Fe6PbSi (P4/mmm)

This crystal was derived from Fe6SnSi (P4/mmm) by replacing Sn by Pb.

PBEsol: plane-wave DFT (our DFT code), gave the structure
PET-OMat-S: machine-learned potential, relaxed for itself
r2SCAN: meta-GGA DFT (our DFT code), relaxed for itself
SOGGA11: plane-wave DFT (VASP), relaxed for itself

Computing times, on virtual CPUs of a shared AMD EPYC server
Method | k-points | One run
PBEsol (our DFT code) | 9×9×6 | 62 s on 1 CPU
SOGGA11 (VASP) | 9×9×6 | not given
r2SCAN (our DFT code) | 9×9×6 | 57 s on 1 CPU
PET-OMat-S | n/a | under 1 s on 1 CPU
PBEsol+DMFT (w2dynamics) | 12×12×8 | not given
One run is the wall time to compute the 8-atom cell from scratch, at fixed geometry with those k-points, plus any analysis of its bands, orbitals and charges, which differs between methods. DMFT's k-points and times are for primitive cells, which can have fewer atoms, and one run covers its bands and all the iterations of its loop.

SOGGA11 is a GGA of the Minnesota family, which keeps the gradient expansion to second order and was otherwise fitted to molecules. The density of states is a broadened average over interpolated bands, and can be 20% or more from the value at the Fermi level itself. Bulk Fe6PbSi was computed with parallel spins. At its relaxed geometry under PBEsol, one antiparallel start ends about 70 meV per magnetic atom higher, and no other order was tried.

Property | PBEsol | PET-OMat-S | r2SCAN | SOGGA11
Formation energy (eV/atom) | 0.046 | 0.092 | n/a | 0.034
Spin moment per atom (μB) | 1.44 | n/a | 1.95 | 1.50
Volume per atom (Å³) | 12.14 | 12.66 | n/a | 13.28
Bulk modulus (GPa) | 189 | 114 | n/a | n/a
Density of states at E_F (states/eV per atom) | 0.80 | n/a | 0.51 | 0.94
Shear modulus (GPa) | 63 | 50 | n/a | n/a
Debye temperature from elasticity (K) | 371 | 330 | n/a | n/a

It has no band gap in PBEsol, and the states at the Fermi level are mainly Fe d. The hybrid HSE06 in our DFT code has no result, as it relaxes the parent to another structure. The hybrid HISS in our DFT code has no result, as it relaxes the crystal to another structure. Dynamical mean-field theory (PBEsol+DMFT in w2dynamics; U = 6.6 eV and J = 0.82 eV on Fe d) describes the paramagnet at 600 K. Such results depend on U and J. The paramagnet is a bad metal, in which d electrons of Fe scatter too strongly to form quasiparticles, so it has no mass enhancement. It has unscreened d moments of up to 2.4 μB.

At 0 K, PBEsol finds no imaginary vibration at the zone centre. In PBEsol it is unstable against its elements.

The crystal is tetragonal (P4/mmm). Its primitive cell in fractional coordinates:
a, b, c = 3.921, 3.921, 6.318 Å; α, β, γ = 90°, 90°, 90°
Si 0.5 0.5 0
Fe 0 0 0
Fe 0.5 0.5 0.5
Fe 0 0.5 0.2199
Fe 0 0.5 0.7801
Fe 0.5 0 0.2199
Fe 0.5 0 0.7801
Pb 0 0 0.5